Relaxed structures: Sc2GeSiO7

In Sc2GeSiO7, every Ge atom was replaced by Sn or Hf. Each began in the structure of Sc2GeSiO7, and the atoms and the lattice relaxed within its symmetry.

Sc2HfSiO7 (Cm), held on the lattice of Sc2GeSiO7, relaxed in PBEsol (VASP):
{"group": "Cm", "cell": {"a": 6.477, "b": 8.612, "c": 4.823, "beta": 102.38}, "sites": [["Hf", "2a", 0.2429, 0.5, 0.5978], ["O", "2a", 0.0291, 0, 0.5548], ["O", "2a", 0.1053, 0.5, 0.205], ["O", "2a", 0.431, 0, 0.693], ["O", "4b", 0.2348, 0.1572, 0.2271], ["O", "4b", 0.2451, 0.3021, 0.7885], ["Sc", "4b", 0.4997, 0.1975, 0.0012], ["Si", "2a", 0.2326, 0, 0.416]]}
